Orthorhombic CuSnPAs from first principles

CuSnPAs was built from BeSnPAs (I212121) by replacing Be by Cu.

How was it computed?
Structure relaxed by PBEsol in our DFT code. Relaxed separately: the machine-learned potential PET-OMat-S.

Computing times, on virtual CPUs of a shared Intel Xeon server
Method | k-points | One run
PBEsol (our DFT code) | 10×10×10 | 2.2 min on 6 CPUs
r2SCAN (VASP) | 10×10×10 | not given
HSE12s (our DFT code) | 6×6×6 | 3.4 min on 6 CPUs
HSE06 (our DFT code) | 10×10×10 | 5.7 min on 16 CPUs
PET-OMat-S | n/a | under 1 s on 1 CPU
One run is the wall time to compute the 8-atom cell from scratch, at fixed geometry with those k-points, plus any analysis of its bands, orbitals and charges, which differs between methods.

The formation energy's elemental references include orthorhombic P. The density of states is a broadened average over interpolated bands, and can be 20% or more from the value at the Fermi level itself.

Where are the atoms?
The crystal is orthorhombic (I212121). Its primitive cell in POSCAR format:
CuSnPAs
1.0
-2.8004 2.7676 5.6882
2.8004 -2.7676 5.6882
2.8004 2.7676 -5.6882
Cu P As Sn
2 2 2 2
Direct
0.8866 0.1366 0.75
0.6134 0.3634 0.25
0.75 0.461 0.711
0.25 0.039 0.789
0.9444 0.25 0.1944
0.5556 0.75 0.3056
0.3781 0.6281 0.75
0.1219 0.8719 0.25

What is known of its stability?
At 0 K, PET-OMat-S finds no imaginary vibration in a supercell of 64 atoms.

What does the calculation predict?
Formation energy (eV/atom): PBEsol gives −0.004, PET-OMat-S gives −0.021
Volume per atom (Å³): PBEsol gives 22.04, PET-OMat-S gives 23.06
Bulk modulus (GPa): PET-OMat-S gives 66
Density of states at E_F (states/eV per atom): PBEsol gives 0.48

It has no band gap in PBEsol. It has none in HSE06 either.